Computed properties of W3Mo3Al2 (P-4m2)

W3Mo3Al2 was modelled from W3Mo3Pt2 (P-4m2; itself made from Mo3Pt by substitution) by replacing Pt by Al.

Structure relaxed by r2SCAN in our DFT code. Relaxed separately: the hybrid HSE06 (our DFT code), PBEsol (our DFT code) and the machine-learned potential PET-OMat-S.

Computing times, on virtual CPUs of a shared AMD EPYC server
Method | k-points | One run
r2SCAN (our DFT code) | 9×9×5 | 61 s on 1 CPU
r2SCAN (GPAW) | 9×9×5 | not given
PBEsol (our DFT code) | 9×9×5 | 26 s on 1 CPU
r2SCAN+SOC (our DFT code) | 9×9×5 | 2 min on 1 CPU
HSE06 (our DFT code) | 7×7×4 | 44 s on 4 CPUs
PET-OMat-S | n/a | under 1 s on 1 CPU
One run is the wall time to compute the 8-atom cell from scratch, at fixed geometry with those k-points, plus any analysis of its bands, orbitals and charges, which differs between methods.

The cell's proportions changed by 32% as it relaxed. HSE06 tends to make a metal's bands too wide and its moments too large, so a GGA is often nearer to measurement. The density of states is a broadened average over interpolated bands, and can be 20% or more from the value at the Fermi level itself.

Property | r2SCAN | HSE06 | PBEsol | PET-OMat-S
Formation energy (eV/atom) | 0.072 | 0.099 | 0.081 | 0.076
Volume per atom (Å³) | 15.41 | 15.28 | 15.19 | 15.59
Bulk modulus (GPa) | n/a | n/a | 247 | 225
Density of states at E_F (states/eV per atom) | 0.81 | 0.57 | 0.87 | n/a
Shear modulus (GPa) | n/a | n/a | 73 | 54
Debye temperature from elasticity (K) | n/a | n/a | 331 | 286
Highest phonon at Γ (cm⁻¹) | n/a | 361 | 351 | 335

It has no band gap in r2SCAN, and the states at the Fermi level are mainly Mo d and W d. It has none in HSE06 either.

At 0 K, PBEsol finds no imaginary vibration at the zone centre. In r2SCAN it is unstable against its elements.

data_W3Mo3Al2
_symmetry_space_group_name_H-M 'P-4m2'
_symmetry_Int_Tables_number 115
_cell_length_a 4.331
_cell_length_b 4.331
_cell_length_c 6.572
_cell_angle_alpha 90
_cell_angle_beta 90
_cell_angle_gamma 90
loop_
_atom_site_label
_atom_site_fract_x
_atom_site_fract_y
_atom_site_fract_z
Mo1 0 0.5 0.2497
Mo2 0.5 0.5 0.5
W1 0.5 0.5 0
W2 0.5 0 0.2499
Al1 0 0 0
Al2 0 0 0.5